Tetragonal VCo4Si10 from first principles

VCo4Si10 was built from RuCo4Si10 (I4/mmm; itself made from CoSi2 by substitution) by replacing Ru by V.

We optimised the atoms and lattice with plane-wave PBE in VASP, keeping the symmetry. For comparison we relaxed it with the machine-learned potential MACE-MPA-0.

Computing times, on virtual CPUs of a shared server
Method | k-points | One run
PBE (VASP) | 9×9×9 | 5.2 min on 16 CPUs
MACE-MPA-0 | n/a | under 1 s on 1 CPU
One run is the wall time to compute the 15-atom cell from scratch, at fixed geometry with those k-points, plus any analysis of its bands, orbitals and charges, which differs between methods.

The density of states is a broadened average over interpolated bands, and can be 20% or more from the value at the Fermi level itself. The spins were started parallel, and another order may lie lower.

Property | PBE | MACE-MPA-0
Formation energy (eV/atom) | −0.383 | −0.386
Spin moment per atom (μB) | 0.05 | n/a
Volume per atom (Å³) | 13.38 | 13.46
Bulk modulus (GPa) | n/a | 156
Density of states within 0.4 eV of E_F (states/eV per atom) | 0.40 | n/a

It has no band gap in PBE.

At 0 K, MACE-MPA-0 finds no imaginary vibration in a supercell of 60 atoms.

The crystal is tetragonal (I4/mmm). Its primitive cell in extended XYZ format, in Å:
15
Lattice="0 -3.6903 0 -3.6903 0 0 1.8451 -1.8451 -14.7398" pbc="T T T"
Si -1.845 -3.69 -4.595
Si -1.845 -3.69 -1.794
Si 0 -1.845 -7.37
Si 0 -1.845 -4.595
Si -1.845 -3.69 -10.145
Si -1.845 -3.69 -7.37
Si 0 -1.845 -12.946
Si 0 -1.845 -10.145
Si 0 -1.845 -1.794
Si -1.845 -3.69 -12.946
Co -1.845 -1.845 -3.205
Co 0 -3.69 -5.98
Co -1.845 -1.845 -8.76
Co 0 -3.69 -11.534
V 0 0 0